Relaxed structures: MoP

In MoP, every P atom was replaced by C or Sb. Each began in the structure of MoP, and the atoms and the lattice relaxed within its symmetry.

MoP (P-6m2), relaxed in LAK (VASP):
{"group": "P-6m2", "cell": {"a": 3.265, "c": 3.2}, "sites": [["Mo", "1e", "2/3", "1/3", 0], ["P", "1b", 0, 0, 0.5]]}

MoSb (P-6m2), relaxed in PBEsol (VASP):
{"group": "P-6m2", "cell": {"a": 3.526, "c": 3.58}, "sites": [["Mo", "1e", "2/3", "1/3", 0], ["Sb", "1b", 0, 0, 0.5]]}

MoSb (P-6m2), relaxed in LAK (VASP):
{"group": "P-6m2", "cell": {"a": 3.618, "c": 3.607}, "sites": [["Mo", "1e", "2/3", "1/3", 0], ["Sb", "1b", 0, 0, 0.5]]}
